Relaxed structures: Al4C3

In Al4C3, every Al atom was replaced by Ti, Au or Tl. Each began in the structure of Al4C3, and the atoms and the lattice relaxed within its symmetry.

Ti4C3 (R-3m), relaxed in PBEsol (Quantum ESPRESSO):
{"group": "R-3m", "cell": {"a": 3.515, "c": 24.225}, "sites": [["C", "3a", 0, 0, 0], ["C", "6c", 0, 0, 0.2118], ["Ti", "6c", 0, 0, 0.1248], ["Ti", "6c", 0, 0, 0.2964]]}

Au4C3 (R-3m), unstable to distortion according to a learned potential, relaxed in PBEsol (Quantum ESPRESSO):
{"group": "R-3m", "cell": {"a": 3.21, "c": 33.195}, "sites": [["Au", "6c", 0, 0, 0.1312], ["Au", "6c", 0, 0, 0.294], ["C", "3a", 0, 0, 0], ["C", "6c", 0, 0, 0.2323]]}

Tl4C3 (R-3m), unstable to distortion according to a learned potential, relaxed in PBEsol (Quantum ESPRESSO):
{"group": "R-3m", "cell": {"a": 3.824, "c": 31.326}, "sites": [["C", "3a", 0, 0, 0], ["C", "6c", 0, 0, 0.2194], ["Tl", "6c", 0, 0, 0.1244], ["Tl", "6c", 0, 0, 0.2942]]}

Ti4C3 (R-3m), held on the lattice of Al4C3, relaxed in PBEsol (Quantum ESPRESSO):
{"group": "R-3m", "cell": {"a": 3.338, "c": 24.985}, "sites": [["C", "3a", 0, 0, 0], ["C", "6c", 0, 0, 0.2121], ["Ti", "6c", 0, 0, 0.1264], ["Ti", "6c", 0, 0, 0.2949]]}
